Relaxed structures: InBi

Films of InBi with (110) faces were cut to different thicknesses. Each has the bulk's composition, and bare surfaces. The in-plane lattice was held at the bulk's, and all atoms relaxed.

The (110) surface of InBi (F-43m), 4.8 Å film, relaxed in PBEsol (VASP):
4
Lattice="6.7229 0 0 0 4.7538 0 0 0 15.3754" pbc="T T F"
Bi 4.786 0 6.152
In 3.617 2.377 7.36
In 0.256 0 8.016
Bi 1.425 2.377 9.223

The (110) surface of InBi (F-43m), 7.1 Å film, relaxed in PBEsol (VASP):
6
Lattice="6.7229 0 0 0 4.7538 0 0 0 17.7508" pbc="T T F"
Bi 5.108 0 6.218
In 3.643 2.377 7.031
In 6.317 0 8.875
Bi 1.393 2.377 8.875
In 3.643 2.377 10.72
Bi 5.108 0 11.533

The (110) surface of InBi (F-43m), 9.5 Å film, relaxed in PBEsol (VASP):
8
Lattice="6.7229 0 0 0 4.7538 0 0 0 20.1262" pbc="T T F"
Bi 5.047 0 6.156
In 3.705 2.377 7.167
In 6.549 0 8.645
Bi 1.505 2.377 9.043
Bi 4.867 0 11.083
In 3.188 2.377 11.481
In 0.344 0 12.96
Bi 1.686 2.377 13.97

The (110) surface of InBi (F-43m), 11.9 Å film, relaxed in PBEsol (VASP):
10
Lattice="6.7229 0 0 0 4.7538 0 0 0 22.5016" pbc="T T F"
Bi 5.142 0 6.215
In 3.74 2.377 7.106
In 6.525 0 8.776
Bi 1.502 2.377 8.916
Bi 4.954 0 11.251
In 3.247 2.377 11.251
Bi 1.502 2.377 13.585
In 6.525 0 13.726
In 3.74 2.377 15.395
Bi 5.142 0 16.287
